Relaxed structures: LuPtAs

The amount of Si in LuPtAs was varied, by putting it in place of one As atom in cells of 36 and 12 atoms. In each cell the atoms and the lattice relaxed.

LuPtAs (P63/mmc), relaxed in r2SCAN:
{"group": "P6_3/mmc", "cell": {"a": 4.229, "c": 14.956}, "sites": [["As", "4f", "1/3", "2/3", 0.614], ["Lu", "2a", 0, 0, 0], ["Lu", "2b", 0, 0, 0.25], ["Pt", "4f", "1/3", "2/3", 0.1382]]}

LuPtAs (P63/mmc), relaxed in PBEsol:
{"group": "P6_3/mmc", "cell": {"a": 4.215, "c": 14.704}, "sites": [["As", "4f", "1/3", "2/3", 0.6125], ["Lu", "2a", 0, 0, 0], ["Lu", "2b", 0, 0, 0.25], ["Pt", "4f", "1/3", "2/3", 0.1396]]}

LuPtAs (P63/mmc), relaxed in HSE06:
{"group": "P6_3/mmc", "cell": {"a": 4.235, "c": 14.968}, "sites": [["As", "4f", "1/3", "2/3", 0.6152], ["Lu", "2a", 0, 0, 0], ["Lu", "2b", 0, 0, 0.25], ["Pt", "4f", "1/3", "2/3", 0.136]]}

Si substituting for As in LuPtAs (P63/mmc), 8.33% Si, relaxed in r2SCAN:
{"group": "P31m", "cell": {"a": 7.318, "c": 14.959}, "sites": [["As", "1a", 0, 0, 0.1157], ["As", "2b", "1/3", "2/3", 0.1155], ["As", "2b", "1/3", "2/3", 0.3811], ["As", "3c", 0, 0.3191, 0.6326], ["As", "3c", 0, 0.3341, 0.8877], ["Lu", "3c", 0, 0.6333, 0.5009], ["Lu", "3c", 0, 0.6635, 0.002], ["Lu", "3c", 0, 0.6673, 0.2518], ["Lu", "3c", 0, 0.6781, 0.7507], ["Pt", "1a", 0, 0, 0.5579], ["Pt", "1a", 0, 0, 0.8694], ["Pt", "2b", "1/3", "2/3", 0.6304], ["Pt", "2b", "1/3", "2/3", 0.862], ["Pt", "3c", 0, 0.3188, 0.3629], ["Pt", "3c", 0, 0.3329, 0.1393], ["Si", "1a", 0, 0, 0.3951]]}

Si substituting for As in LuPtAs (P63/mmc), 8.33% Si, relaxed in PBEsol:
{"group": "P31m", "cell": {"a": 7.313, "c": 14.544}, "sites": [["As", "1a", 0, 0, 0.1176], ["As", "2b", "1/3", "2/3", 0.1144], ["As", "2b", "1/3", "2/3", 0.3805], ["As", "3c", 0, 0.664, 0.8877], ["As", "3c", 0, 0.6658, 0.6184], ["Lu", "3c", 0, 0.3101, 0.7482], ["Lu", "3c", 0, 0.3324, 0.2524], ["Lu", "3c", 0, 0.3402, 0.9999], ["Lu", "3c", 0, 0.3598, 0.4989], ["Pt", "1a", 0, 0, 0.5864], ["Pt", "1a", 0, 0, 0.8705], ["Pt", "2b", "1/3", "2/3", 0.6472], ["Pt", "2b", "1/3", "2/3", 0.8521], ["Pt", "3c", 0, 0.6672, 0.1392], ["Pt", "3c", 0, 0.6823, 0.3661], ["Si", "1a", 0, 0, 0.4049]]}

Si substituting for As in LuPtAs (P63/mmc), 8.33% Si, relaxed in HSE06:
{"group": "P31m", "cell": {"a": 7.347, "c": 14.844}, "sites": [["As", "1a", 0, 0, 0.877], ["As", "2b", "1/3", "2/3", 0.6209], ["As", "2b", "1/3", "2/3", 0.8834], ["As", "3c", 0, 0.3271, 0.3714], ["As", "3c", 0, 0.3335, 0.1143], ["Lu", "3c", 0, 0.6405, 0.5009], ["Lu", "3c", 0, 0.6631, 0.9993], ["Lu", "3c", 0, 0.6693, 0.7468], ["Lu", "3c", 0, 0.682, 0.2517], ["Pt", "1a", 0, 0, 0.1311], ["Pt", "1a", 0, 0, 0.4265], ["Pt", "2b", "1/3", "2/3", 0.1388], ["Pt", "2b", "1/3", "2/3", 0.368], ["Pt", "3c", 0, 0.3192, 0.6325], ["Pt", "3c", 0, 0.3334, 0.8645], ["Si", "1a", 0, 0, 0.5992]]}

Si substituting for As in LuPtAs (P63/mmc), 25% Si, relaxed in r2SCAN:
12
Lattice="4.2021 0 0 -2.101 3.6391 0 0 0 15.0889" pbc="T T T"
Lu 0 0 0.009
As 2.101 1.213 1.711
Pt 0 2.426 2.085
Lu 0 0 3.757
Pt 0 2.426 5.46
As 2.101 1.213 5.781
Lu 0 0 7.55
Si 0 2.426 9.38
Pt 2.101 1.213 9.523
Lu 0 0 11.313
Pt 2.101 1.213 13.081
As 0 2.426 13.34

Si substituting for As in LuPtAs (P63/mmc), 25% Si, relaxed in PBEsol:
12
Lattice="4.2004 0 0 -2.1002 3.6377 0 0 0 14.6682" pbc="T T T"
Lu 0 0 -0.001
As 2.1 1.213 1.634
Pt 0 2.425 2.063
Lu 0 0 3.661
Pt 0 2.425 5.279
As 2.1 1.213 5.676
Lu 0 0 7.344
Si 0 2.425 9.113
Pt 2.1 1.213 9.301
Lu 0 0 10.984
Pt 2.1 1.213 12.649
As 0 2.425 12.973

Si substituting for As in LuPtAs (P63/mmc), 25% Si, relaxed in HSE06:
12
Lattice="4.208 0 0 -2.104 3.6443 0 0 0 15.123" pbc="T T T"
Lu 0 0 0.009
As 2.104 1.215 1.736
Pt 0 2.43 2.05
Lu 0 0 3.758
Pt 0 2.43 5.513
As 2.104 1.215 5.754
Lu 0 0 7.562
Si 0 2.43 9.412
Pt 2.104 1.215 9.531
Lu 0 0 11.348
Pt 2.104 1.215 13.145
As 0 2.43 13.358
